Trigonal Mg3O2Te from first principles

Mg3O2Te was modelled from Mg3O2S (P-3m1; itself made from MgO by substitution) by replacing S by Te.

How was it computed?
Structure relaxed by PBE in the program VASP. Relaxed separately: the machine-learned potential SevenNet-0 and revPBE (GPAW).

Computing times, on virtual CPUs of a shared server
Method | k-points | One run
PBE (VASP) | 13×13×5 | not given
revPBE (GPAW) | 13×13×5 | 3.7 min on 4 CPUs
revTPSS (VASP) | 13×13×5 | not given
HSEsol (VASP) | 7×7×3 | not given
SevenNet-0 | n/a | under 1 s on 1 CPU
One run is the wall time to compute the 6-atom cell from scratch, at fixed geometry with those k-points, plus any analysis of its bands, orbitals and charges, which differs between methods.

A machine-learned potential finds that this structure, once disturbed, distorts and gains at least 122 meV per atom. The density of states is a broadened average over interpolated bands, and can be 20% or more from the value at the Fermi level itself.

What does the calculation predict?
Property | Method and value
Formation energy (eV/atom) | PBE gives −1.628, SevenNet-0 gives −1.695
Volume per atom (Å³) | PBE gives 14.72, SevenNet-0 gives 14.80, revPBE gives 15.08
Bulk modulus (GPa) | PBE gives 84, SevenNet-0 gives 91
Density of states at E_F (states/eV per atom) | PBE gives 0.20, revPBE gives 0.18
Shear modulus (GPa) | PBE gives 30, SevenNet-0 gives 22
Debye temperature from elasticity (K) | PBE gives 356, SevenNet-0 gives 312

It has no band gap in PBE.

What is known of its stability?
At 0 K, SevenNet-0 finds a vibration that is very soft or unstable.

Where are the atoms?
The crystal is trigonal (P-3m1). Its primitive cell in extended XYZ format, in Å:
6
Lattice="3.3443 0 0 -1.6721 2.8962 0 0 0 9.1177" pbc="T T T"
O 1.672 0.965 7.888
O 0 1.931 1.23
Mg 0 1.931 6.78
Mg 0 0 0
Mg 1.672 0.965 2.338
Te 0 0 4.559